Relaxed structures: GeSi2

The amount of Ga in GeSi2 was varied, by putting it in place of one Si atom (site 6 of 8) in cells of 24 and 12 atoms. In each cell the atoms and the lattice relaxed.

GeSi2 (Pm), relaxed in PBE (GPAW):
{"group": "Pm", "cell": {"a": 6.811, "b": 3.938, "c": 9.637, "beta": 90.0}, "sites": [["Ge", "1a", 0.3338, 0, 0.9176], ["Ge", "1b", 0.1617, 0.5, 0.5839], ["Ge", "1b", 0.5045, 0.5, 0.5001], ["Ge", "1b", 0.8334, 0.5, 0.1652], ["Si", "1a", 0.0026, 0, 0.2515], ["Si", "1a", 0.3329, 0, 0.1708], ["Si", "1a", 0.6718, 0, 0.8316], ["Si", "1a", 0.6718, 0, 0.5851], ["Si", "1a", 0.9956, 0, 0.4975], ["Si", "1b", 0.1622, 0.5, 0.8348], ["Si", "1b", 0.4966, 0.5, 0.2489], ["Si", "1b", 0.8332, 0.5, 0.9131]]}

Ga substituting for Si (site 6 of 8) in GeSi2 (Pm), 6.25% Ga, relaxed in PBE (GPAW):
24
Lattice="-6.8255 3.9459 0.0118 6.8255 3.9459 -0.0118 0.0167 -3.9459 -9.6775" pbc="T T T"
Ge 1.147 -1.973 -8.079
Si 4.582 0.034 -8.056
Ge 1.149 1.973 -8.074
Si -2.243 -0.034 -8.044
Si -0.008 -0.017 -7.252
Ga -3.352 1.973 -7.259
Si 3.462 1.973 -7.282
Si -0.008 3.963 -7.252
Si 0.036 0 -4.871
Si 0.036 3.946 -4.871
Ge -3.458 1.973 -4.808
Ge 3.382 1.973 -4.847
Si 2.244 0 -3.996
Ge -1.108 1.973 -4.038
Ge 5.725 1.973 -4.035
Si 2.244 3.946 -3.996
Si -1.093 1.973 -1.63
Si 2.237 3.936 -1.617
Si -4.589 3.956 -1.605
Si -1.108 5.919 -1.595
Si 1.128 1.973 -0.821
Ge -2.268 3.929 -0.799
Ge 4.558 3.963 -0.811
Si 1.14 5.919 -0.836

Ga substituting for Si (site 6 of 8) in GeSi2 (Pm), 12.5% Ga, relaxed in PBE (GPAW):
12
Lattice="0 -3.9395 0 -6.8546 0 0.0107 0.015 0 -9.7368" pbc="T T T"
Ge -5.72 -1.97 -8.124
Si -2.204 0 -8.143
Ga -3.388 -1.97 -7.284
Si -0.003 0 -7.292
Si -6.819 0 -4.887
Ge -3.474 -1.97 -4.814
Ge -1.115 -1.97 -4.065
Si -4.611 0 -3.988
Si -1.096 -1.97 -1.645
Si -4.616 0 -1.599
Si -5.728 -1.97 -0.816
Ge -2.272 0 -0.832
